Relaxed structures: Ta2W4CN5

The amount of Ti in Ta2W4CN5 was varied, by putting it in place of one W atom (site 1 of 4) in cells of 48 and 12 atoms. In each cell the atoms and the lattice relaxed.

Ta2W4CN5 (P3m1), relaxed in r2SCAN (our DFT code):
{"group": "P3m1", "cell": {"a": 2.899, "c": 17.163}, "sites": [["C", "1a", 0, 0, 0.0003], ["N", "1a", 0, 0, 0.1652], ["N", "1a", 0, 0, 0.3333], ["N", "1a", 0, 0, 0.4982], ["N", "1a", 0, 0, 0.667], ["N", "1a", 0, 0, 0.8362], ["Ta", "1b", "1/3", "2/3", 0.5824], ["Ta", "1b", "1/3", "2/3", 0.7514], ["W", "1b", "1/3", "2/3", 0.0826], ["W", "1b", "1/3", "2/3", 0.2495], ["W", "1b", "1/3", "2/3", 0.4148], ["W", "1b", "1/3", "2/3", 0.9192]]}

Ta2W4CN5 (P3m1), relaxed in PBEsol (our DFT code):
{"group": "P3m1", "cell": {"a": 2.886, "c": 17.101}, "sites": [["C", "1a", 0, 0, 0.0002], ["N", "1a", 0, 0, 0.1649], ["N", "1a", 0, 0, 0.3334], ["N", "1a", 0, 0, 0.4985], ["N", "1a", 0, 0, 0.667], ["N", "1a", 0, 0, 0.8361], ["Ta", "1b", "1/3", "2/3", 0.5824], ["Ta", "1b", "1/3", "2/3", 0.7513], ["W", "1b", "1/3", "2/3", 0.0828], ["W", "1b", "1/3", "2/3", 0.2495], ["W", "1b", "1/3", "2/3", 0.415], ["W", "1b", "1/3", "2/3", 0.919]]}

Ta2W4CN5 (P3m1), relaxed in vdW-DF2 (VASP):
{"group": "P3m1", "cell": {"a": 2.974, "c": 17.642}, "sites": [["C", "1a", 0, 0, 0.9998], ["N", "1a", 0, 0, 0.1643], ["N", "1a", 0, 0, 0.3337], ["N", "1a", 0, 0, 0.4993], ["N", "1a", 0, 0, 0.6673], ["N", "1a", 0, 0, 0.8358], ["Ta", "1b", "1/3", "2/3", 0.5829], ["Ta", "1b", "1/3", "2/3", 0.7515], ["W", "1b", "1/3", "2/3", 0.0816], ["W", "1b", "1/3", "2/3", 0.2491], ["W", "1b", "1/3", "2/3", 0.4153], ["W", "1b", "1/3", "2/3", 0.9194]]}

Ti substituting for W (site 1 of 4) in Ta2W4CN5 (P3m1), 6.25% Ti, relaxed in r2SCAN (our DFT code):
{"group": "P3m1", "cell": {"a": 5.799, "c": 17.123}, "sites": [["C", "1b", "1/3", "2/3", 0.0011], ["C", "3d", 0.3337, 0.1669, 0.0004], ["N", "1b", "1/3", "2/3", 0.1637], ["N", "1b", "1/3", "2/3", 0.3309], ["N", "1b", "1/3", "2/3", 0.4979], ["N", "1b", "1/3", "2/3", 0.667], ["N", "1b", "1/3", "2/3", 0.8366], ["N", "3d", 0.3332, 0.1666, 0.667], ["N", "3d", 0.3336, 0.1668, 0.3322], ["N", "3d", 0.3338, 0.1669, 0.4976], ["N", "3d", 0.334, 0.167, 0.8364], ["N", "3d", 0.3342, 0.1671, 0.1672], ["Ta", "1a", 0, 0, 0.5821], ["Ta", "1a", 0, 0, 0.7518], ["Ta", "3d", 0.5001, 0.0002, 0.7515], ["Ta", "3d", 0.5001, 0.0002, 0.5823], ["Ti", "1a", 0, 0, 0.0837], ["W", "1a", 0, 0, 0.2477], ["W", "1a", 0, 0, 0.4138], ["W", "1a", 0, 0, 0.9208], ["W", "3d", 0.0004, 0.5002, 0.0828], ["W", "3d", 0.0023, 0.5011, 0.4147], ["W", "3d", 0.0037, 0.5018, 0.2492], ["W", "3d", 0.5006, 0.0011, 0.9196]]}

Ti substituting for W (site 1 of 4) in Ta2W4CN5 (P3m1), 6.25% Ti, relaxed in PBEsol (our DFT code):
{"group": "P3m1", "cell": {"a": 5.772, "c": 17.055}, "sites": [["C", "1b", "1/3", "2/3", 0.001], ["C", "3d", 0.3335, 0.1667, 0.0005], ["N", "1b", "1/3", "2/3", 0.1638], ["N", "1b", "1/3", "2/3", 0.3311], ["N", "1b", "1/3", "2/3", 0.498], ["N", "1b", "1/3", "2/3", 0.667], ["N", "1b", "1/3", "2/3", 0.8366], ["N", "3d", 0.3332, 0.1666, 0.6671], ["N", "3d", 0.3332, 0.1666, 0.3322], ["N", "3d", 0.3336, 0.1668, 0.1667], ["N", "3d", 0.3337, 0.1669, 0.4978], ["N", "3d", 0.3339, 0.1669, 0.8364], ["Ta", "1a", 0, 0, 0.5821], ["Ta", "1a", 0, 0, 0.7518], ["Ta", "3d", 0.5001, 0.0002, 0.7515], ["Ta", "3d", 0.5001, 0.0002, 0.5823], ["Ti", "1a", 0, 0, 0.0839], ["W", "1a", 0, 0, 0.2477], ["W", "1a", 0, 0, 0.4139], ["W", "1a", 0, 0, 0.9206], ["W", "3d", 0.0001, 0.5, 0.0831], ["W", "3d", 0.0018, 0.5009, 0.4147], ["W", "3d", 0.0028, 0.5014, 0.2492], ["W", "3d", 0.5005, 0.0011, 0.9194]]}

Ti substituting for W (site 1 of 4) in Ta2W4CN5 (P3m1), 6.25% Ti, relaxed in vdW-DF2 (VASP):
{"group": "P3m1", "cell": {"a": 5.947, "c": 17.601}, "sites": [["C", "1b", "1/3", "2/3", 0.0005], ["C", "3d", 0.3335, 0.1668, 0.9999], ["N", "1b", "1/3", "2/3", 0.162], ["N", "1b", "1/3", "2/3", 0.3303], ["N", "1b", "1/3", "2/3", 0.4993], ["N", "1b", "1/3", "2/3", 0.6675], ["N", "1b", "1/3", "2/3", 0.8363], ["N", "3d", 0.3331, 0.1666, 0.6674], ["N", "3d", 0.3339, 0.1669, 0.1665], ["N", "3d", 0.334, 0.167, 0.4987], ["N", "3d", 0.334, 0.167, 0.8362], ["N", "3d", 0.3341, 0.1671, 0.3325], ["Ta", "1a", 0, 0, 0.5825], ["Ta", "1a", 0, 0, 0.7521], ["Ta", "3d", 0.5001, 0.0002, 0.7518], ["Ta", "3d", 0.5002, 0.0004, 0.583], ["Ti", "1a", 0, 0, 0.0829], ["W", "1a", 0, 0, 0.247], ["W", "1a", 0, 0, 0.4137], ["W", "1a", 0, 0, 0.9212], ["W", "3d", 0.0006, 0.5003, 0.0818], ["W", "3d", 0.0045, 0.5022, 0.4153], ["W", "3d", 0.006, 0.503, 0.2487], ["W", "3d", 0.5006, 0.0013, 0.9198]]}

Ti substituting for W (site 1 of 4) in Ta2W4CN5 (P3m1), 25% Ti, relaxed in r2SCAN (our DFT code):
12
Lattice="2.9076 0 0 -1.4538 2.5181 0 0 0 17.0238" pbc="T T T"
Ti 0 1.679 1.431
N 0 0 2.915
W 0 1.679 4.236
N 0 0 5.653
W 0 1.679 7.047
N 0 0 8.431
Ta 0 1.679 9.902
N 0 0 11.337
Ta 0 1.679 12.797
N 0 0 14.227
W 0 1.679 15.675
C 0 0 17.002

Ti substituting for W (site 1 of 4) in Ta2W4CN5 (P3m1), 25% Ti, relaxed in PBEsol (our DFT code):
12
Lattice="2.8946 0 0 -1.4473 2.5068 0 0 0 16.9303" pbc="T T T"
Ti 0 1.671 1.429
N 0 0 2.879
W 0 1.671 4.208
N 0 0 5.616
W 0 1.671 7.005
N 0 0 8.389
Ta 0 1.671 9.847
N 0 0 11.277
Ta 0 1.671 12.729
N 0 0 14.158
W 0 1.671 15.591
C 0 0 16.92

Ti substituting for W (site 1 of 4) in Ta2W4CN5 (P3m1), 25% Ti, relaxed in vdW-DF2 (VASP):
12
Lattice="2.9816 0 0 -1.4908 2.5821 0 0 0 17.4698" pbc="T T T"
Ti 0 1.721 1.456
N 0 0 2.977
W 0 1.721 4.332
N 0 0 5.794
W 0 1.721 7.232
N 0 0 8.665
Ta 0 1.721 10.169
N 0 0 11.641
Ta 0 1.721 13.141
N 0 0 14.601
W 0 1.721 16.099
C 0 0 17.448
